Relaxed structures: Cd3HgTe4

Biaxial strain was applied to Cd3HgTe4 in the (010) plane. Positive strain is tensile. Indices refer to the conventional cell of the ordered crystal (Cm). On the hexagonal axes of the simpler crystal in which Cd and Hg aren't told apart, (010) is of the type {11-20}. The atoms and the rest of the lattice relaxed, so that the only stress is the imposed one.

Cd3HgTe4 (Cm), -0.5% biaxial strain in the (010) plane, relaxed in PBEsol (VASP):
{"group": "Cm", "cell": {"a": 16.938, "b": 4.618, "c": 7.903, "beta": 117.81}, "sites": [["Cd", "2a", 0.2502, 0.5, 0.4163], ["Cd", "2a", 0.2504, 0, 0.9171], ["Cd", "2a", 0.4999, 0.5, 0.3333], ["Hg", "2a", 0.5, 0, 0.8337], ["Te", "2a", 0.0625, 0.5, 0.2321], ["Te", "2a", 0.0627, 0, 0.7307], ["Te", "2a", 0.3119, 0, 0.6432], ["Te", "2a", 0.3124, 0.5, 0.1437]]}

Cd3HgTe4 (Cm), -1% biaxial strain in the (010) plane, relaxed in PBEsol (VASP):
{"group": "Cm", "cell": {"a": 16.853, "b": 4.642, "c": 7.863, "beta": 117.81}, "sites": [["Cd", "2a", 0.2493, 0.5, 0.0833], ["Cd", "2a", 0.2495, 0, 0.5841], ["Cd", "2a", 0.4998, 0.5, 0.6658], ["Hg", "2a", 0.4998, 0, 0.1654], ["Te", "2a", 0.1879, 0, 0.8587], ["Te", "2a", 0.1884, 0.5, 0.3592], ["Te", "2a", 0.4375, 0.5, 0.2675], ["Te", "2a", 0.4377, 0, 0.766]]}

Cd3HgTe4 (Cm), -1.5% biaxial strain in the (010) plane, relaxed in PBEsol (VASP):
{"group": "Cm", "cell": {"a": 16.768, "b": 4.669, "c": 7.824, "beta": 117.81}, "sites": [["Cd", "2a", 0.0004, 0, 0.3362], ["Cd", "2a", 0.2508, 0, 0.9149], ["Cd", "2a", 0.2509, 0.5, 0.4143], ["Hg", "2a", 0.0005, 0.5, 0.8371], ["Te", "2a", 0.0621, 0, 0.7354], ["Te", "2a", 0.0622, 0.5, 0.2373], ["Te", "2a", 0.3113, 0, 0.6372], ["Te", "2a", 0.3118, 0.5, 0.1375]]}

Cd3HgTe4 (Cm), -1.5% biaxial strain in the (010) plane, other dimensions held, relaxed in PBEsol (VASP):
{"group": "Cm", "cell": {"a": 16.768, "b": 4.594, "c": 7.824, "beta": 117.81}, "sites": [["Cd", "2a", 0, 0, 0.3338], ["Cd", "2a", 0.2504, 0.5, 0.416], ["Cd", "2a", 0.2506, 0, 0.9169], ["Hg", "2a", 0, 0.5, 0.8341], ["Te", "2a", 0.0625, 0.5, 0.2332], ["Te", "2a", 0.0626, 0, 0.7317], ["Te", "2a", 0.3116, 0, 0.6418], ["Te", "2a", 0.3123, 0.5, 0.1424]]}
